MgVIrZn (F-43m)

MgVIrZn was modelled from MgTiIrZn (F-43m) by replacing Ti by V.

Method
We optimised the atoms and lattice with plane-wave r2SCAN in VASP, keeping the symmetry. We then ran RPA@r2SCAN (VASP) on the result. For comparison we relaxed it with the hybrid HSE06 (our DFT code) and PBEsol (VASP).

Computing times, on virtual CPUs of a shared AMD EPYC server
Method | k-points | One run
r2SCAN (VASP) | 11×11×11 | not given
PBEsol (VASP) | 11×11×11 | not given
HSE06 (our DFT code) | 10×10×10 | 35 s on 6 CPUs
RPA@r2SCAN (VASP) | n/a | not given
PBEsol+DMFT (w2dynamics) | 18×18×18 | not given
One run is the wall time to compute the 4-atom cell from scratch, at fixed geometry with those k-points, plus any analysis of its bands, orbitals and charges, which differs between methods. The RPA's time for a cell covers about twenty starts of its program, on the primitive cell and several k-meshes, which count as one run. DMFT's k-points and times are for primitive cells, which can have fewer atoms, and one run covers its bands and all the iterations of its loop.

Spin-orbit coupling is left out of the properties listed below, though the crystal holds Ir. The RPA's numerical error is about 5 meV per atom in a crystal with a clear gap and 15 in one without, or at times three times that, so it doesn't resolve smaller differences. Optical values are for the mean permittivity over polarisations, from direct transitions, broadened by 0.1 eV or more, and lack excitons, local fields and phonons. They have a k-mesh of their own (20×20×20), which can leave them a few per cent off. The onset of absorption is not the band gap. In tests on known crystals, it was typically 23% too low in PBEsol and 8% too low in r2SCAN. In tests on known crystals, the index and extinction at 193 nm were typically 0.1 off, and at times 0.6. A method whose gap is too narrow can find absorption in a crystal that is really transparent at that wavelength.

Structure
The crystal is cubic (F-43m). Its primitive cell in POSCAR format:
MgVIrZn
1.0
0 3.0548 3.0548
3.0548 0 3.0548
3.0548 3.0548 0
Mg V Zn Ir
1 1 1 1
Direct
0 0 0
0.5 0.5 0.5
0.25 0.25 0.25
0.75 0.75 0.75

Properties
Property | r2SCAN | HSE06 | PBEsol | RPA@r2SCAN
Band gap (eV) | 0.14 | 0.59 | 0.00 | n/a
Formation energy (eV/atom) | −0.317 | −0.290 | −0.235 | −0.278
Volume per atom (Å³) | 14.25 | 14.19 | 14.09 | n/a
Onset of strong absorption (10 per μm), in eV | 0.79 | n/a | n/a | n/a
Reflectance at 589 nm (%) | 59.5 | n/a | 58.8 | n/a
Refractive index at 589 nm | 2.76 | n/a | 2.73 | n/a
Extinction coefficient at 193 nm | 2.14 | n/a | 1.91 | n/a

Dynamical mean-field theory (PBEsol+DMFT in w2dynamics; U = 4.9 eV and J = 0.64 eV on V d) describes the paramagnet at 600 K. Such results depend on U and J. The paramagnet is a Fermi liquid. It has a mass enhancement of 1.4 and no large unscreened d moment.

Stability
At 0 K, LDA in our DFT code finds no imaginary vibration at the zone centre, though the machine-learned potential SevenNet-0 finds it unstable, with imaginary vibration at the zone centre (down to 35i cm⁻¹).